Relaxed structures: InCu7O4

Biaxial strain was applied to InCu7O4 in the (001) plane. Positive strain is tensile. Indices refer to the conventional cell of the ordered crystal (C2/m). The atoms and the rest of the lattice relaxed, so that the only stress is the imposed one.

InCu7O4 (C2/m), relaxed in PBE (GPAW):
{"group": "C2/m", "cell": {"a": 6.479, "b": 6.054, "c": 9.224, "beta": 99.8}, "sites": [["Cu", "2a", 0, 0, 0], ["Cu", "2b", 0, 0.5, 0], ["Cu", "2d", 0, 0.5, 0.5], ["Cu", "8j", 0.2154, 0.2553, 0.7769], ["In", "2c", 0, 0, 0.5], ["O", "4i", 0.2212, 0.5, 0.6566], ["O", "4i", 0.2242, 0, 0.8932]]}

InCu7O4 (C2/m), relaxed in optB88-vdW (SIESTA):
{"group": "C2/m", "cell": {"a": 6.612, "b": 5.995, "c": 9.056, "beta": 101.65}, "sites": [["Cu", "2a", 0, 0, 0], ["Cu", "2b", 0, 0.5, 0], ["Cu", "2d", 0, 0.5, 0.5], ["Cu", "8j", 0.2175, 0.2577, 0.7803], ["In", "2c", 0, 0, 0.5], ["O", "4i", 0.2217, 0, 0.898], ["O", "4i", 0.2308, 0.5, 0.6553]]}

InCu7O4 (C2/m), +1.2% biaxial strain in the (001) plane, relaxed in PBE (GPAW):
{"group": "C2/m", "cell": {"a": 6.526, "b": 6.148, "c": 9.047, "beta": 99.48}, "sites": [["Cu", "2a", 0, 0, 0], ["Cu", "2b", 0, 0.5, 0], ["Cu", "2d", 0, 0.5, 0.5], ["Cu", "8j", 0.2152, 0.2548, 0.7771], ["In", "2c", 0, 0, 0.5], ["O", "4i", 0.2203, 0.5, 0.658], ["O", "4i", 0.2255, 0, 0.8928]]}

InCu7O4 (C2/m), +1.2% biaxial strain in the (001) plane, relaxed in optB88-vdW (SIESTA):
{"group": "C2/m", "cell": {"a": 6.684, "b": 6.076, "c": 8.859, "beta": 101.18}, "sites": [["Cu", "2a", 0, 0, 0], ["Cu", "2b", 0, 0.5, 0], ["Cu", "2d", 0, 0.5, 0.5], ["Cu", "8j", 0.2176, 0.2571, 0.7808], ["In", "2c", 0, 0, 0.5], ["O", "4i", 0.2239, 0, 0.899], ["O", "4i", 0.2293, 0.5, 0.6559]]}

InCu7O4 (C2/m), +2.4% biaxial strain in the (001) plane, relaxed in PBE (GPAW):
{"group": "C2/m", "cell": {"a": 6.604, "b": 6.221, "c": 8.858, "beta": 99.33}, "sites": [["Cu", "2a", 0, 0, 0], ["Cu", "2b", 0, 0.5, 0], ["Cu", "2d", 0, 0.5, 0.5], ["Cu", "8j", 0.2157, 0.2542, 0.7773], ["In", "2c", 0, 0, 0.5], ["O", "4i", 0.2203, 0.5, 0.6587], ["O", "4i", 0.2268, 0, 0.8935]]}

InCu7O4 (C2/m), +2.4% biaxial strain in the (001) plane, relaxed in optB88-vdW (SIESTA):
{"group": "C2/m", "cell": {"a": 6.763, "b": 6.148, "c": 8.667, "beta": 100.86}, "sites": [["Cu", "2a", 0, 0, 0], ["Cu", "2b", 0, 0.5, 0], ["Cu", "2d", 0, 0.5, 0.5], ["Cu", "8j", 0.2184, 0.2565, 0.7817], ["In", "2c", 0, 0, 0.5], ["O", "4i", 0.2259, 0, 0.9004], ["O", "4i", 0.2283, 0.5, 0.6567]]}

InCu7O4 (C2/m), +3.6% biaxial strain in the (001) plane, relaxed in PBE (GPAW):
{"group": "C2/m", "cell": {"a": 6.68, "b": 6.294, "c": 8.677, "beta": 99.27}, "sites": [["Cu", "2a", 0, 0, 0], ["Cu", "2b", 0, 0.5, 0], ["Cu", "2d", 0, 0.5, 0.5], ["Cu", "8j", 0.216, 0.2538, 0.7777], ["In", "2c", 0, 0, 0.5], ["O", "4i", 0.2204, 0.5, 0.6597], ["O", "4i", 0.2278, 0, 0.8942]]}

InCu7O4 (C2/m), +3.6% biaxial strain in the (001) plane, relaxed in optB88-vdW (SIESTA):
{"group": "C2/m", "cell": {"a": 6.841, "b": 6.22, "c": 8.471, "beta": 100.33}, "sites": [["Cu", "2a", 0, 0, 0], ["Cu", "2b", 0, 0.5, 0], ["Cu", "2d", 0, 0.5, 0.5], ["Cu", "8j", 0.2184, 0.2561, 0.7825], ["In", "2c", 0, 0, 0.5], ["O", "4i", 0.2266, 0.5, 0.6572], ["O", "4i", 0.228, 0, 0.9017]]}

InCu7O4 (C2/m), +3.6% biaxial strain in the (001) plane, other dimensions held, relaxed in PBE (GPAW):
{"group": "C2/m", "cell": {"a": 6.681, "b": 6.294, "c": 9.234, "beta": 99.58}, "sites": [["Cu", "2a", 0, 0, 0], ["Cu", "2b", 0, 0.5, 0], ["Cu", "2d", 0, 0.5, 0.5], ["Cu", "8j", 0.208, 0.2551, 0.781], ["In", "2c", 0, 0, 0.5], ["O", "4i", 0.2045, 0.5, 0.6644], ["O", "4i", 0.2255, 0, 0.8939]]}

InCu7O4 (C2/m), +3.6% biaxial strain in the (001) plane, other dimensions held, relaxed in optB88-vdW (SIESTA):
{"group": "C2/m", "cell": {"a": 6.844, "b": 6.22, "c": 9.061, "beta": 101.99}, "sites": [["Cu", "2a", 0, 0, 0], ["Cu", "2b", 0, 0.5, 0], ["Cu", "2d", 0, 0.5, 0.5], ["Cu", "8j", 0.2148, 0.2577, 0.7856], ["In", "2c", 0, 0, 0.5], ["O", "4i", 0.2188, 0.5, 0.6625], ["O", "4i", 0.2234, 0, 0.9]]}
